Orthorhombic MgGe2O4 from first principles

This crystal was derived from MgSn2O4 (Imma) by replacing Sn by Ge.

How was it computed?
The geometry is from LDA (VASP, 520 eV cutoff) under symmetry constraints. Single-point runs followed with the hybrid PBE0@PBE (GPAW) and r2SCAN (VASP). Values from the machine-learned potential MACE-MPA-0 follow a separate relaxation.

Computing times, on virtual CPUs of a shared server
Method | k-points | One run
LDA (VASP) | 5×5×5 | not given
r2SCAN (VASP) | 5×5×5 | not given
PBE0@PBE (GPAW) | 3×3×3 | 3.4 min on 4 CPUs
MACE-MPA-0 | n/a | 1.2 s on 1 CPU
One run is the wall time to compute the 14-atom cell from scratch, at fixed geometry with those k-points, plus any analysis of its bands, orbitals and charges, which differs between methods.

In LDA, the valence edge lies off the points of symmetry and was only roughly located, which at times puts the hole mass 10% or more off.

Where are the atoms?
The crystal is orthorhombic (Imma). Its primitive cell in POSCAR format:
MgGe2O4
1.0
-2.8112 3.4296 4.0739
2.8112 -3.4296 4.0739
2.8112 3.4296 -4.0739
O Mg Ge
8 2 4
Direct
0.7356 0.2425 0.0069
0.6909 0.2575 0.4334
0.7356 0.7287 0.4931
0.324 0.2575 0.0666
0.676 0.7425 0.9334
0.3091 0.7425 0.5666
0.2644 0.2713 0.5069
0.2644 0.7575 0.9931
0 0.5 0.5
0.5 0.5 0
0.1118 0.8618 0.25
0.8882 0.1382 0.75
0.5 0 0
0.5 0.5 0.5

Mg has 6 O at 2.03 to 2.20 Å.

What is known of its stability?
At 0 K, MACE-MPA-0 finds no imaginary vibration at the zone centre.

What does the calculation predict?
Property | Method and value
Band gap (eV) | LDA gives 1.08, PBE0@PBE gives 2.73, r2SCAN gives 1.46
Formation energy (eV/atom) | LDA gives −2.139, MACE-MPA-0 gives −1.906
Volume per atom (Å³) | LDA gives 11.22, MACE-MPA-0 gives 12.08
Bulk modulus (GPa) | MACE-MPA-0 gives 104
Harmonic-mean electron mass (m_e) | LDA gives 0.550
Harmonic-mean hole mass (m_e) | LDA gives 0.72

In LDA the gap is indirect; the valence edge is mainly O p and Ge s; the conduction edge is mainly Ge s and Ge p.